LaY3Cl12 (P-6)

LaY3Cl12 was built from LaCl3 (P63/m) by replacing 75% of the La by Y in an ordered pattern.

Structure relaxed by PBE in the program VASP. Also run on that structure: the hybrid PBE0@PBE (GPAW). Relaxed separately: the machine-learned potential MACE-MPA-0.

Computing times, on virtual CPUs of a shared server
Method | k-points | One run
PBE (VASP) | 4×4×3 | not given
PBE0@PBE (GPAW) | 2×2×2 | 3.1 min on 4 CPUs
MACE-MPA-0 | n/a | under 1 s on 1 CPU
One run is the wall time to compute the 16-atom cell from scratch, at fixed geometry with those k-points, plus any analysis of its bands, orbitals and charges, which differs between methods.

Property | Method and value
Band gap (eV) | PBE gives 3.85, PBE0@PBE gives 6.89
Formation energy (eV/atom) | PBE gives −2.308, MACE-MPA-0 gives −2.418
Volume per atom (Å³) | PBE gives 25.39, MACE-MPA-0 gives 25.70
Bulk modulus (GPa) | MACE-MPA-0 gives 24

In PBE the gap is nearly direct in this ordered cell; the valence edge is mainly Cl p; the conduction edge is mainly La f.

At 0 K, MACE-MPA-0 finds no imaginary vibration at the zone centre.

data_LaY3Cl12
_symmetry_space_group_name_H-M 'P-6'
_symmetry_Int_Tables_number 174
_cell_length_a 7.624
_cell_length_b 7.624
_cell_length_c 8.071
_cell_angle_alpha 90
_cell_angle_beta 90
_cell_angle_gamma 120
loop_
_atom_site_label
_atom_site_fract_x
_atom_site_fract_y
_atom_site_fract_z
Cl1 0.3926 0.3019 0.2392
Cl2 0.097 0.3995 0
Cl3 0.0995 0.4004 0.5
Y1 0.3333 0.6667 0.2465
Y2 0.6667 0.3333 0
La1 0.6667 0.3333 0.5